Relaxed structures: ZnCdIn4O8

In ZnCdIn4O8, every In atom was replaced by Al, Sc or Ga. Each began in the structure of ZnCdIn4O8, and the atoms and the lattice relaxed within its symmetry.

ZnCdIn4O8 (F-43m), relaxed in r2SCAN (VASP):
{"group": "F-43m", "cell": {"a": 9.091}, "sites": [["Cd", "4b", 0, 0, 0.5], ["In", "16e", 0.1247, 0.1247, 0.1247], ["O", "16e", 0.1185, 0.1185, 0.8815], ["O", "16e", 0.138, 0.138, 0.362], ["Zn", "4d", 0.25, 0.25, 0.75]]}

ZnCdSc4O8 (F-43m), held on the lattice of ZnCdIn4O8, relaxed in r2SCAN (VASP):
{"group": "F-43m", "cell": {"a": 9.089}, "sites": [["Cd", "4b", 0, 0, 0.5], ["O", "16e", 0.1149, 0.1149, 0.8851], ["O", "16e", 0.1414, 0.1414, 0.3586], ["Sc", "16e", 0.1254, 0.1254, 0.1254], ["Zn", "4d", 0.25, 0.25, 0.75]]}

ZnCdSc4O8 (F-43m), held on the lattice of ZnCdIn4O8, relaxed in PBEsol (Quantum ESPRESSO):
{"group": "F-43m", "cell": {"a": 9.052}, "sites": [["Cd", "4b", 0, 0, 0.5], ["O", "16e", 0.1145, 0.1145, 0.8855], ["O", "16e", 0.1416, 0.1416, 0.3584], ["Sc", "16e", 0.1253, 0.1253, 0.1253], ["Zn", "4d", 0.25, 0.25, 0.75]]}
